Relaxed structures: CuGaO2

In CuGaO2, one O atom in 16 (site 2 of 2) was replaced by P or S. All runs used one cell of 32 atoms, in which the atoms and the lattice relaxed.

S substituting for O (site 2 of 2) in CuGaO2 (Pna21), 1 in 16, relaxed in r2SCAN:
32
Lattice="-5.4581 0.0506 -5.4404 5.4349 -0.0409 -5.4169 5.5014 -6.6327 0.0177" pbc="T T T"
O 2.23 -2.404 -10.28
Cu -0.312 -1.171 -8.401
Cu 2.448 -2.137 -8.329
Ga 4.87 -3.946 -8.14
Ga 2.284 -5.776 -7.985
O 3.091 -4.121 -7.583
S 5.751 -5.888 -7.42
O 0.36 -2.642 -7.25
O 3.11 -0.667 -7.189
O -2.596 -0.657 -7.15
Cu 0.228 -5.488 -5.632
Cu 8.551 -4.467 -5.581
Cu 2.897 -4.442 -5.645
Ga 5.915 -2.556 -5.392
Ga 0.458 -2.472 -5.414
Cu 6.128 -5.637 -5.313
Ga -2.268 -0.816 -5.345
Ga 3.19 -0.835 -5.342
O 2.241 -2.387 -4.881
O -0.482 -0.965 -4.862
O 4.992 -0.985 -4.929
O -0.343 -3.92 -4.565
O 2.626 -5.927 -4.466
O 5.176 -4.001 -4.512
O 7.968 -6.003 -4.396
Cu 2.487 -2.164 -2.931
Cu -0.394 -1.092 -2.898
Ga 5.057 -4.134 -2.68
Ga 2.449 -5.777 -2.641
O 5.92 -5.722 -2.181
O 3.283 -4.192 -2.135
O 0.336 -2.58 -1.811

S substituting for O (site 2 of 2) in CuGaO2 (Pna21), 1 in 16, relaxed in PBEsol:
32
Lattice="-5.4383 0.0445 -5.4398 5.4169 -0.0344 -5.4181 5.4751 -6.5759 0.0172" pbc="T T T"
O 2.238 -2.421 -10.269
Cu -0.3 -1.164 -8.414
Cu 2.438 -2.106 -8.346
Ga 4.842 -3.881 -8.147
Ga 2.273 -5.729 -7.959
O 3.06 -4.049 -7.565
S 5.694 -5.84 -7.412
O 0.383 -2.608 -7.265
O 3.112 -0.675 -7.195
O -2.559 -0.679 -7.148
Cu 0.215 -5.446 -5.65
Cu 2.874 -4.408 -5.658
Cu 8.522 -4.432 -5.598
Ga 0.462 -2.458 -5.418
Ga 5.894 -2.545 -5.387
Cu 6.123 -5.599 -5.33
Ga -2.261 -0.811 -5.326
Ga 3.178 -0.815 -5.333
O 2.249 -2.393 -4.867
O 4.991 -0.948 -4.922
O -0.46 -0.93 -4.848
O -0.369 -3.906 -4.583
O 2.575 -5.859 -4.47
O 5.133 -3.999 -4.526
O 7.921 -5.919 -4.387
Cu 2.486 -2.141 -2.941
Cu -0.396 -1.094 -2.904
Ga 5.029 -4.096 -2.683
Ga 2.413 -5.727 -2.629
O 5.875 -5.705 -2.173
O 3.249 -4.126 -2.126
O 0.375 -2.541 -1.816
